Computed properties of Ag2TaNbO6 (R-3)

This crystal was modelled from Li2TaNbO6 (R-3; itself made from LiNbO3 by substitution) by replacing Li by Ag.

The geometry is from PBEsol (Quantum ESPRESSO, 50 Ry cutoff) under symmetry constraints. Single-point runs followed with the hybrid HSE03 (VASP) and SCAN (VASP). Values from the machine-learned potential MACE-MPA-0+D3(BJ) follow a separate relaxation.

Computing times, on virtual CPUs of a shared server
Method | k-points | One run
PBEsol (Quantum ESPRESSO) | 6×6×6 | 3.8 min on 2 CPUs
SCAN (VASP) | 6×6×6 | not given
HSE03 (VASP) | 3×3×3 | not given
MACE-MPA-0+D3(BJ) | n/a | under 1 s on 1 CPU
One run is the wall time to compute the 10-atom cell from scratch, at fixed geometry with those k-points, plus any analysis of its bands, orbitals and charges, which differs between methods.

The HSE03 k-mesh misses a band edge, which was reached by a step of 0.19 eV along the PBEsol bands. In PBEsol, the valence edge lies off the points of symmetry and was only roughly located, which at times puts the hole mass 10% or more off.

The crystal is trigonal (R-3). Its primitive cell in extended XYZ format, in Å:
10
Lattice="-1.58 -4.6058 -2.7367 3.1601 -4.6058 0 -1.58 -4.6058 2.7367" pbc="T T T"
Ag 0 -3.456 0
Ag 0 -10.361 0
O -1.117 -5.757 -1.179
O 1.579 -5.757 -0.378
O 1.117 -8.06 1.179
O 0.462 -8.06 -1.557
O -1.579 -8.06 0.378
O -0.462 -5.757 1.557
Nb 0 -6.909 0
Ta 0 0 0

Ta has 6 O at 1.99 Å; Nb has 6 O at 1.99 Å; Ag has 3 O at 2.36 Å.

At 0 K, MACE-MPA-0+D3(BJ) finds it unstable, with imaginary vibration at the zone centre (down to 94i cm⁻¹).

Band gap (eV): PBEsol gives 1.40, HSE03 gives 2.52, SCAN gives 1.70
Formation energy (eV/atom): PBEsol gives −1.963, MACE-MPA-0+D3(BJ) gives −2.050
Volume per atom (Å³): PBEsol gives 11.95, MACE-MPA-0+D3(BJ) gives 12.31
Bulk modulus (GPa): MACE-MPA-0+D3(BJ) gives 180
Harmonic-mean electron mass (m_e): PBEsol gives 0.450
Harmonic-mean hole mass (m_e): PBEsol gives 1.72

In PBEsol the gap is indirect; the valence edge is mainly Ag d and O p; the conduction edge is mainly Nb d and Ta d.